Computed properties of TaSi3C4 (Cm)

This crystal was derived from GeSi3C4 (Cm; itself made from Si by substitution) by replacing Ge by Ta.

Method
Our DFT code relaxed the cell in r2SCAN, with our DFT code's soft PAW datasets, plane waves to 500 eV, Gaussian smearing of 0.1 eV. A copy was also relaxed with PBEsol (our DFT code) and the machine-learned potential PET-OMAD-S.

Computing times, on virtual CPUs of a shared Intel Xeon (Granite Rapids) server
Method | k-points | One run
r2SCAN (our DFT code) | 14×14×6 | 4.2 min on 2 CPUs
r2SCAN (GPAW) | 14×14×6 | not given
PBEsol (our DFT code) | 14×14×6 | 2.8 min on 1 CPU
r2SCAN+SOC (our DFT code) | 14×14×6 | 10 min on 2 CPUs
PET-OMAD-S | n/a | under 1 s on 1 CPU
One run is the wall time to compute the 8-atom cell from scratch, at fixed geometry with those k-points, plus any analysis of its bands, orbitals and charges, which differs between methods.

The cell's proportions changed by 24% as it relaxed. The formation energy's elemental references include diamond-cubic C. The density of states is a broadened average over interpolated bands, and can be 20% or more from the value at the Fermi level itself.

Structure
data_TaSi3C4
_symmetry_space_group_name_H-M 'Cm'
_symmetry_Int_Tables_number 8
_cell_length_a 9.477
_cell_length_b 2.757
_cell_length_c 6.933
_cell_angle_alpha 90
_cell_angle_beta 106.95
_cell_angle_gamma 90
loop_
_atom_site_label
_atom_site_fract_x
_atom_site_fract_y
_atom_site_fract_z
C1 0.3082 0 0.3532
C2 0.3831 0 0.1949
C3 0.1386 0 0.3104
C4 0.551 0 0.2178
Si1 0.8088 0 0.9966
Si2 0.1293 0 0.5917
Si3 0.5561 0 0.9367
Ta1 0.8749 0 0.6486

Stability
At 0 K, PET-OMAD-S finds no imaginary vibration in a supercell of 64 atoms. In r2SCAN it is unstable against its elements.

Properties
Method | Formation energy (eV/atom) | Volume per atom (Å³) | Bulk modulus (GPa) | Density of states at E_F (states/eV per atom)
r2SCAN | 0.441 | 10.83 | n/a | 0.28
PBEsol | 0.365 | 10.66 | n/a | 0.28
PET-OMAD-S | 0.315 | 10.63 | 208 | n/a

It has no band gap in r2SCAN, and the states at the Fermi level are mainly Si p, Ta d and C p. The tight-binding model GFN1-xTB disagrees on the density of states at E_F, giving 0.54 states/eV per atom.